Monoclinic Cs3Rb5Se4 from first principles

This crystal was derived from Cs2Te (Pnma) by replacing 62.5% of the Cs by Rb in an ordered pattern, then replacing Te by Se.

Our DFT code relaxed the cell in HSE06, with our DFT code's soft PAW datasets, plane waves to 420 eV, Gaussian smearing of 0.02 eV, and energies, forces and stresses corrected to twice the k-points along each axis by r2SCAN's change. A copy was also relaxed with r2SCAN (our DFT code) and the hybrid HISS+SOC (our DFT code).

Computing times, on virtual CPUs of a shared AMD EPYC server
Method | k-points | One run
HSE06 (our DFT code) | 2×4×2 | 1.9 min on 2 CPUs
r2SCAN (our DFT code) | 3×5×2 | 87 s on 1 CPU
SCAN (VASP) | 3×5×2 | not given
HISS+SOC (our DFT code) | 2×4×2 | 3.8 min on 16 CPUs
One run is the wall time to compute the 12-atom cell from scratch, at fixed geometry with those k-points, plus any analysis of its bands, orbitals and charges, which differs between methods. Semilocal runs correct the energies, forces and stresses of HSE06 (our DFT code) and HISS+SOC (our DFT code) for a coarse k-mesh, and a single run's time leaves them out.

HISS is a doubly range-separated hybrid on PBE, with exact exchange only at middle range. The HSE06 k-mesh is coarse, which can put its gap about 0.05 eV off.

The crystal is monoclinic (Pm). Its primitive cell in fractional coordinates:
a, b, c = 8.796, 5.419, 10.678 Å; α, β, γ = 90°, 90.24°, 90°
Se 0.736 0.25 0.407
Se 0.2534 0.75 0.6159
Se 0.7449 0.75 0.8837
Se 0.2389 0.25 0.0993
Rb 0.5205 0.25 0.6788
Rb 0.4886 0.75 0.3545
Rb 0.991 0.75 0.1442
Rb 0.3578 0.75 0.9235
Rb 0.8552 0.75 0.5774
Cs 0.0228 0.25 0.8132
Cs 0.6458 0.25 0.0822
Cs 0.1449 0.25 0.4204

Property | Method and value
Band gap (eV) | HSE06 gives 2.55, r2SCAN gives 2.23, HISS+SOC gives 2.86
Formation energy (eV/atom) | HSE06 gives −1.131, r2SCAN gives −1.254
Volume per atom (Å³) | HSE06 gives 42.42, r2SCAN gives 41.67, HISS+SOC gives 41.69
Harmonic-mean electron mass (m_e) | r2SCAN gives 0.304, HISS+SOC gives 0.305

In HSE06 the gap is direct. HLE16 in the program VASP disagrees on the harmonic-mean electron mass, giving 0.414 m_e. LDA in the program GPAW disagrees on the band gap, giving 1.44 eV.

At 0 K, HSE06 finds no imaginary vibration at the zone centre, though PBEsol in our DFT code finds almost no stiffness against one strain.